Triclinic Y2AlInI8 from first principles

This crystal was derived from YGaI4 (C2/m) by replacing Ga by Al, then replacing 50% of the Al by In in an ordered pattern.

Structure relaxed by r2SCAN+rVV10 in our DFT code. Also run on that structure: the hybrid HSE06 (our DFT code) and the hybrid HSEsol+SOC (our DFT code). Relaxed separately: rVV10 (our DFT code).

Computing times, on virtual CPUs of a shared AMD EPYC server
Method | k-points | One run
r2SCAN+rVV10 (our DFT code) | 4×4×3 | 1.9 min on 2 CPUs
rVV10 (our DFT code) | 4×4×3 | 73 s on 2 CPUs
r2SCAN+SOC (our DFT code) | 4×4×3 | 2.3 min on 6 CPUs
LMBJ (VASP) | 4×4×3 | not given
HSE06 (our DFT code) | 2×2×2 | 66 s on 2 CPUs
HSEsol+SOC (our DFT code) | 2×2×2 | 4.1 min on 6 CPUs
One run is the wall time to compute the 12-atom cell from scratch, at fixed geometry with those k-points, plus any analysis of its bands, orbitals and charges, which differs between methods.

The formation energy's elemental references include the I2 molecule. HSEsol is HSE06's screened hybrid on PBEsol in place of PBE.

Band gap (eV): r2SCAN+rVV10 gives 0.94, HSE06 gives 1.44, rVV10 gives 0.81, HSEsol+SOC gives 1.33
Formation energy (eV/atom): r2SCAN+rVV10 gives −1.389, rVV10 gives −1.360
Volume per atom (Å³): r2SCAN+rVV10 gives 41.39, rVV10 gives 41.62
Bulk modulus (GPa): rVV10 gives 14
Harmonic-mean hole mass (m_e): r2SCAN+rVV10 gives 0.43, rVV10 gives 0.43
Shear modulus (GPa): rVV10 gives 8

In r2SCAN+rVV10 the gap is nearly direct in this ordered cell; the valence edge is mainly I p and Al s; the conduction edge is mainly Y d. Local-orbital LDA in the program CP2K disagrees on the band gap, giving 0.27 eV.

At 0 K, r2SCAN+rVV10 finds no imaginary vibration at the zone centre.

Triclinic, P-1 (No. 2), with a = 8.101 Å, b = 8.390 Å, c = 8.842 Å, α = 105.3°, β = 105.8°, γ = 110.5°
In 1h (1/2, 1/2, 1/2)
Al 1e (1/2, 1/2, 0)
Y 1a (0, 0, 0), 1b (0, 0, 1/2)
I 2i (0.427, 0.173, 0.657), 2i (0.427, 0.175, 0.143), 2i (0.015, 0.272, 0.822), 2i (0.007, 0.268, 0.319)

Y has 6 I at 2.96 to 3.08 Å; Al has 6 I at 3.23 to 3.37 Å; In has 6 I at 3.33 to 3.42 Å.